Relaxed structures: HfSiO4

In HfSiO4, a fraction x of the Hf atoms was replaced by Ge. Every composition used one cell of 24 atoms with 4 of these sites, and the atoms and the lattice relaxed.

Hf3GeSi4O16 (P1), relaxed in PBEsol:
24
Lattice="-0.5455 -7.3319 -0.0004 0.054 -0.0548 7.6951 -7.4255 -0.5471 -0.0567" pbc="T T T"
O -1.294 -4.432 -0.007
Hf -7.556 -6.49 0.175
O -4.857 -3.589 0.558
O -1.31 -7.208 1.083
O -3.029 -1.233 1.193
O -6.364 -5.744 1.515
Ge -5.691 -4.2 1.963
Si -1.99 -0.328 2.046
O -6.834 -2.923 2.314
O -3.368 -6.37 2.567
O -4.766 -4.376 3.441
O -1.421 -1.093 3.364
Si -7.451 -2.37 3.718
Si -4.003 -5.741 3.92
O -6.421 -1.271 4.364
O -5.064 -6.791 4.594
O -0.301 -3.008 4.822
O -2.861 -5.361 4.981
Si -6.375 -7.422 5.28
O -7.487 -6.322 5.75
Hf -1.611 -4.097 5.807
O -2.916 -2.64 6.13
O -5.452 -0.657 6.822
Hf -4.062 -2.034 7.503
